Computed properties of In6AsP2Sb3 (P31m)

This crystal was modelled from In2PSb (P3m1; itself made from AlP by substitution) by replacing 33.3% of the P by As in an ordered pattern.

Structure relaxed by PBE in our DFT code. Relaxed separately: the machine-learned potential PET-OMAD-S and r2SCAN (our DFT code).

Computing times, on virtual CPUs of a shared Intel Xeon (Granite Rapids) server
Method | k-points | One run
PBE (our DFT code) | 4×4×4 | 3.2 min on 1 CPU
r2SCAN (our DFT code) | 4×4×4 | 78 s on 1 CPU
PBE0 (VASP) | 2×2×2 | not given
PET-OMAD-S | n/a | under 1 s on 1 CPU
One run is the wall time to compute the 12-atom cell from scratch, at fixed geometry with those k-points, plus any analysis of its bands, orbitals and charges, which differs between methods.

The formation energy's elemental references include orthorhombic P.

data_In6AsP2Sb3
_symmetry_space_group_name_H-M 'P31m'
_symmetry_Int_Tables_number 157
_cell_length_a 7.738
_cell_length_b 7.738
_cell_length_c 7.368
_cell_angle_alpha 90
_cell_angle_beta 90
_cell_angle_gamma 120
loop_
_atom_site_label
_atom_site_fract_x
_atom_site_fract_y
_atom_site_fract_z
As1 0 0 0.3762
P1 0.3333 0.6667 0.3765
In1 0 0 0.0123
In2 0.3333 0.6667 0.0247
In3 0 0.3418 0.4815
Sb1 0 0.3364 0.8716

Formation energy (eV/atom): PBE gives −0.128, PET-OMAD-S gives −0.094, r2SCAN gives −0.254
Volume per atom (Å³): PBE gives 31.84, PET-OMAD-S gives 30.28, r2SCAN gives 30.80
Bulk modulus (GPa): PBE gives 44, PET-OMAD-S gives 49, r2SCAN gives 51

It has no band gap in PBE.

At 0 K, PBE finds no imaginary vibration at the zone centre.